Relaxed structures: GaS2

In GaS2, every Ga atom was replaced by Al or In. Each began in the structure of GaS2, and the atoms and the lattice relaxed within its symmetry.

GaS2 (P-1), relaxed in HSE06+D3 (VASP):
{"group": "P-1", "cell": {"a": 3.681, "b": 5.247, "c": 7.512, "alpha": 101.73, "beta": 97.13, "gamma": 96.18}, "sites": [["Ga", "2i", 0.2042, 0.4878, 0.3304], ["S", "2i", 0.1457, 0.6679, 0.0899], ["S", "2i", 0.3224, 0.7657, 0.6246]]}

GaS2 (P-1), relaxed in rev-vdW-DF2 (VASP):
{"group": "P-1", "cell": {"a": 3.7, "b": 4.929, "c": 7.544, "alpha": 101.26, "beta": 96.84, "gamma": 95.98}, "sites": [["Ga", "2i", 0.2114, 0.4961, 0.3299], ["S", "2i", 0.1536, 0.6837, 0.0848], ["S", "2i", 0.315, 0.7815, 0.6275]]}

GaS2 (P-1), relaxed in r2SCAN+D3(BJ) (VASP):
{"group": "P-1", "cell": {"a": 3.678, "b": 4.99, "c": 7.487, "alpha": 101.28, "beta": 96.96, "gamma": 95.88}, "sites": [["Ga", "2i", 0.2095, 0.4936, 0.3303], ["S", "2i", 0.1492, 0.6787, 0.0863], ["S", "2i", 0.3161, 0.7757, 0.6267]]}

GaS2 (P-1), relaxed in BEEF-vdW (VASP):
{"group": "P-1", "cell": {"a": 3.739, "b": 5.558, "c": 7.642, "alpha": 100.93, "beta": 97.5, "gamma": 94.24}, "sites": [["Ga", "2i", 0.2009, 0.4858, 0.3311], ["S", "2i", 0.1308, 0.6595, 0.0901], ["S", "2i", 0.3112, 0.7546, 0.6189]]}

GaS2 (P-1), relaxed in LDA (SIESTA) (doubtful: it relaxed to a cell whose proportions differ from the given one's by over 8%):
{"group": "P-1", "cell": {"a": 3.65, "b": 4.759, "c": 7.424, "alpha": 102.06, "beta": 95.59, "gamma": 97.41}, "sites": [["Ga", "2i", 0.2237, 0.5005, 0.3296], ["S", "2i", 0.166, 0.6921, 0.0836], ["S", "2i", 0.3176, 0.7917, 0.6331]]}

AlS2 (P-1), relaxed in HSE06+D3 (VASP):
{"group": "P-1", "cell": {"a": 3.657, "b": 5.411, "c": 7.358, "alpha": 101.91, "beta": 97.62, "gamma": 95.85}, "sites": [["Al", "2i", 0.2016, 0.4838, 0.3323], ["S", "2i", 0.1393, 0.6656, 0.0936], ["S", "2i", 0.3235, 0.7568, 0.6257]]}

AlS2 (P-1), relaxed in rev-vdW-DF2 (VASP):
{"group": "P-1", "cell": {"a": 3.67, "b": 5.08, "c": 7.39, "alpha": 101.53, "beta": 97.35, "gamma": 96.24}, "sites": [["Al", "2i", 0.2071, 0.49, 0.3308], ["S", "2i", 0.1505, 0.6821, 0.0889], ["S", "2i", 0.3215, 0.7718, 0.6286]]}

AlS2 (P-1), relaxed in BEEF-vdW (VASP):
{"group": "P-1", "cell": {"a": 3.702, "b": 5.661, "c": 7.465, "alpha": 101.1, "beta": 98.2, "gamma": 94.21}, "sites": [["Al", "2i", 0.1983, 0.4834, 0.3333], ["S", "2i", 0.1265, 0.6596, 0.0942], ["S", "2i", 0.3143, 0.7464, 0.621]]}

AlS2 (P-1), relaxed in LDA (SIESTA) (doubtful: it relaxed to a cell whose proportions differ from the given one's by over 8%):
{"group": "P-1", "cell": {"a": 3.621, "b": 4.846, "c": 7.316, "alpha": 102.25, "beta": 95.76, "gamma": 98.07}, "sites": [["Al", "2i", 0.2208, 0.4971, 0.3298], ["S", "2i", 0.1654, 0.6927, 0.0861], ["S", "2i", 0.325, 0.7835, 0.6343]]}

AlS2 (P-1), held on the lattice of GaS2, relaxed in HSE06+D3 (VASP):
{"group": "P-1", "cell": {"a": 3.681, "b": 5.255, "c": 7.512, "alpha": 101.7, "beta": 97.13, "gamma": 96.41}, "sites": [["Al", "2i", 0.2026, 0.4825, 0.3328], ["S", "2i", 0.1454, 0.6647, 0.0945], ["S", "2i", 0.3235, 0.761, 0.6215]]}

AlS2 (P-1), held on the lattice of GaS2, relaxed in rev-vdW-DF2 (VASP):
{"group": "P-1", "cell": {"a": 3.7, "b": 4.925, "c": 7.544, "alpha": 101.26, "beta": 96.84, "gamma": 95.97}, "sites": [["Al", "2i", 0.2092, 0.4892, 0.3313], ["S", "2i", 0.1541, 0.681, 0.0893], ["S", "2i", 0.3153, 0.7755, 0.6243]]}

AlS2 (P-1), held on the lattice of GaS2, relaxed in r2SCAN+D3(BJ) (VASP):
{"group": "P-1", "cell": {"a": 3.678, "b": 4.989, "c": 7.486, "alpha": 101.28, "beta": 96.95, "gamma": 95.9}, "sites": [["Al", "2i", 0.2072, 0.4864, 0.3322], ["S", "2i", 0.1491, 0.6758, 0.091], ["S", "2i", 0.3164, 0.7707, 0.6234]]}

AlS2 (P-1), held on the lattice of GaS2, relaxed in BEEF-vdW (VASP):
{"group": "P-1", "cell": {"a": 3.739, "b": 5.556, "c": 7.642, "alpha": 100.91, "beta": 97.49, "gamma": 94.25}, "sites": [["Al", "2i", 0.1998, 0.481, 0.3341], ["S", "2i", 0.1305, 0.6559, 0.0957], ["S", "2i", 0.3108, 0.7478, 0.6155]]}

AlS2 (P-1), held on the lattice of GaS2, relaxed in LDA (SIESTA) (doubtful: it relaxed to a cell whose proportions differ from the given one's by over 8%):
{"group": "P-1", "cell": {"a": 3.648, "b": 4.776, "c": 7.415, "alpha": 102.15, "beta": 95.43, "gamma": 97.56}, "sites": [["Al", "2i", 0.222, 0.4963, 0.3302], ["S", "2i", 0.1656, 0.6907, 0.0864], ["S", "2i", 0.319, 0.7846, 0.6313]]}
